Orthorhombic Au5Ag4In2 from first principles

The starting structure is a calculated one from the Alexandria database (agm005672619).

Method
We optimised the atoms and lattice with plane-wave PBEsol in our DFT code, keeping the symmetry. We then ran the hybrid HSE06 (our DFT code) on the result. For comparison we relaxed it with the machine-learned potential SevenNet-l3i5 and r2SCAN (our DFT code).

Computing times, on virtual CPUs of a shared AMD EPYC server
Method | k-points | One run
PBEsol (our DFT code) | 5×2×11 | 1.7 min on 2 CPUs
TASK (VASP) | 5×2×11 | not given
r2SCAN (our DFT code) | 5×2×11 | 2.4 min on 2 CPUs
HSE06 (our DFT code) | 5×2×10 | 86 s on 16 CPUs
SevenNet-l3i5 | n/a | under 1 s on 1 CPU
One run is the wall time to compute the 22-atom cell from scratch, at fixed geometry with those k-points, plus any analysis of its bands, orbitals and charges, which differs between methods.

HSE06 tends to make a metal's bands too wide and its moments too large, so a GGA is often nearer to measurement. The density of states is a broadened average over interpolated bands, and can be 20% or more from the value at the Fermi level itself.

Structure
Orthorhombic, Pbam (No. 55), with a = 6.969 Å, b = 18.638 Å, c = 3.061 Å
Ag 4g (0.013, 0.1303, 0), 4g (0.171, 0.4580, 0)
In 4g (0.365, 0.2176, 0)
Au 2b (0, 0, 1/2), 4h (0.338, 0.0871, 1/2), 4h (0.190, 0.3275, 1/2)

Properties
Property | PBEsol | HSE06 | SevenNet-l3i5 | r2SCAN
Formation energy (eV/atom) | −0.072 | n/a | −0.098 | −0.094
Volume per atom (Å³) | 18.07 | n/a | 19.25 | 18.70
Bulk modulus (GPa) | 118 | n/a | 94 | n/a
Density of states within 0.4 eV of E_F (states/eV per atom) | 0.29 | 0.22 | n/a | 0.26
Shear modulus (GPa) | 23 | n/a | 13 | n/a
Debye temperature from elasticity (K) | 167 | n/a | 128 | n/a
Highest phonon at Γ (cm⁻¹) | 165 | n/a | 152 | 157

It has no band gap in PBEsol. It has none in HSE06 either.

Stability
At 0 K, PBEsol finds no imaginary vibration at the zone centre, though r2SCAN finds almost no stiffness against one strain.